Relaxed structures: WMo3S8

Biaxial strain was applied to WMo3S8 in the (010) plane. Positive strain is tensile. Indices refer to the conventional cell of the ordered crystal (Imm2). On the hexagonal axes of the simpler crystal in which Mo and W aren't told apart, (010) is of the type {0001}. The atoms and the rest of the lattice relaxed, so that the only stress is the imposed one.

WMo3S8 (Imm2), -0.8% biaxial strain in the (010) plane, relaxed in PBE+D3(BJ) (VASP):
{"group": "Imm2", "cell": {"a": 3.125, "b": 24.232, "c": 5.412}, "sites": [["Mo", "2a", 0, 0, 0.6676], ["Mo", "4d", 0, 0.25, 0.3332], ["S", "4d", 0, 0.0652, 0.3337], ["S", "4d", 0, 0.1851, 0.6666], ["S", "4d", 0, 0.3149, 0.6665], ["S", "4d", 0, 0.4348, 0.3333], ["W", "2b", 0, 0.5, 0.6659]]}

WMo3S8 (Imm2), +0.8% biaxial strain in the (010) plane, relaxed in PBE+D3(BJ) (VASP):
{"group": "Imm2", "cell": {"a": 3.175, "b": 24.103, "c": 5.5}, "sites": [["Mo", "2a", 0, 0, 0.6676], ["Mo", "4d", 0, 0.25, 0.3333], ["S", "4d", 0, 0.0648, 0.3333], ["S", "4d", 0, 0.1854, 0.6667], ["S", "4d", 0, 0.3146, 0.6666], ["S", "4d", 0, 0.4352, 0.3335], ["W", "2b", 0, 0.5, 0.6657]]}

WMo3S8 (Imm2), +1.6% biaxial strain in the (010) plane, relaxed in PBE+D3(BJ) (VASP):
{"group": "Imm2", "cell": {"a": 3.2, "b": 24.04, "c": 5.543}, "sites": [["Mo", "2a", 0, 0, 0.6677], ["Mo", "4d", 0, 0.25, 0.3333], ["S", "4d", 0, 0.0646, 0.3332], ["S", "4d", 0, 0.1856, 0.6667], ["S", "4d", 0, 0.3144, 0.6665], ["S", "4d", 0, 0.4354, 0.3336], ["W", "2b", 0, 0.5, 0.6656]]}

WMo3S8 (Imm2), +1.6% biaxial strain in the (010) plane, other dimensions held, relaxed in PBE+D3(BJ) (VASP):
{"group": "Imm2", "cell": {"a": 3.2, "b": 24.165, "c": 5.543}, "sites": [["Mo", "2a", 0, 0, 0.6678], ["Mo", "4d", 0, 0.25, 0.3332], ["S", "4d", 0, 0.0643, 0.3332], ["S", "4d", 0, 0.1859, 0.6666], ["S", "4d", 0, 0.3141, 0.6665], ["S", "4d", 0, 0.4357, 0.3337], ["W", "2b", 0, 0.5, 0.6657]]}
